Relaxed structures: Hf3Ti2N5

Films of Hf3Ti2N5 with (100) faces were cut to different thicknesses. Each has the bulk's composition, and bare surfaces. Indices refer to the conventional cell of the ordered crystal (C2/m). On the cubic axes of the simpler crystal in which Ti and Hf aren't told apart, (100) is of the type {211}. The in-plane lattice was held at the bulk's, and all atoms relaxed.

The (100) surface of Hf3Ti2N5 (C2/m), 4.5 Å film, relaxed in PBE:
10
Lattice="7.6975 0 0 0 3.1492 0 0 0 16.7001" pbc="T T F"
N 7.693 1.575 6.63
Ti 3.855 1.575 6.901
Hf 1.15 0 7.129
N 4.962 0 7.572
N 2.558 1.575 8.35
Hf 6.407 1.575 8.35
N 0.154 0 9.129
Hf 3.966 0 9.571
Ti 1.261 1.575 9.799
N 5.12 1.575 10.07

The (100) surface of Hf3Ti2N5 (C2/m), 9.1 Å film, relaxed in PBE:
20
Lattice="7.6975 0 0 0 3.1492 0 0 0 21.238" pbc="T T F"
N 0.077 1.575 6.697
Ti 3.879 1.575 6.841
Hf 1.202 0 7.282
N 5.035 0 7.431
Hf 6.428 1.575 8.263
N 2.561 1.575 8.37
N 0.049 0 9.263
Hf 3.82 0 9.32
Ti 1.282 1.575 10.112
N 5.204 1.575 10.168
N 2.47 0 11.07
Ti 6.392 0 11.126
Hf 3.855 1.575 11.918
N 7.625 1.575 11.975
N 5.113 0 12.868
Hf 1.246 0 12.975
N 2.639 1.575 13.807
Hf 6.473 1.575 13.956
Ti 3.795 0 14.397
N 7.597 0 14.541

The (100) surface of Hf3Ti2N5 (C2/m), 13.6 Å film, relaxed in PBE:
30
Lattice="7.6975 0 0 0 3.1492 0 0 0 25.7758" pbc="T T F"
N 0.072 1.575 6.7
Ti 3.859 1.575 6.842
Hf 1.185 0 7.307
N 5.024 0 7.436
Hf 6.404 1.575 8.255
N 2.573 1.575 8.373
N 0.041 0 9.259
Hf 3.82 0 9.342
Ti 1.274 1.575 10.134
N 5.184 1.575 10.195
N 2.502 0 11.09
Ti 6.437 0 11.054
N 7.68 1.575 11.919
Hf 3.856 1.575 12
Hf 1.267 0 12.888
N 5.116 0 12.888
Hf 6.376 1.575 13.776
N 2.553 1.575 13.857
N 0.032 0 14.686
Ti 3.795 0 14.722
Ti 1.261 1.575 15.642
N 5.048 1.575 15.581
Hf 6.412 0 16.434
N 2.494 0 16.517
N 7.659 1.575 17.403
Hf 3.828 1.575 17.52
N 5.208 0 18.34
Hf 1.349 0 18.469
Ti 6.373 1.575 18.934
N 2.462 1.575 19.075

The (100) surface of Hf3Ti2N5 (C2/m), 18.2 Å film, relaxed in PBE:
40
Lattice="7.6975 0 0 0 3.1492 0 0 0 30.3137" pbc="T T F"
N 0.096 1.575 6.696
Ti 3.889 1.575 6.836
Hf 1.21 0 7.301
N 5.047 0 7.427
Hf 6.426 1.575 8.255
N 2.59 1.575 8.377
N 0.066 0 9.249
Hf 3.844 0 9.332
Ti 1.28 1.575 10.13
N 5.194 1.575 10.201
Ti 6.459 0 11.041
N 2.515 0 11.083
N 7.684 1.575 11.919
Hf 3.864 1.575 12.011
Hf 1.262 0 12.884
N 5.136 0 12.892
N 2.561 1.575 13.829
Hf 6.386 1.575 13.785
N 0.009 0 14.725
Ti 3.77 0 14.742
Ti 1.323 1.575 15.572
N 5.083 1.575 15.589
N 2.532 0 16.485
Hf 6.404 0 16.529
Hf 3.831 1.575 17.43
N 7.654 1.575 17.421
Hf 1.228 0 18.303
N 5.106 0 18.394
N 2.578 1.575 19.23
Ti 6.331 1.575 19.273
N 7.596 0 20.113
Ti 3.813 0 20.184
Hf 1.249 1.575 20.981
N 5.027 1.575 21.065
N 2.503 0 21.936
Hf 6.364 0 22.059
N 0.046 1.575 22.887
Hf 3.883 1.575 23.013
Ti 1.204 0 23.477
N 4.997 0 23.618
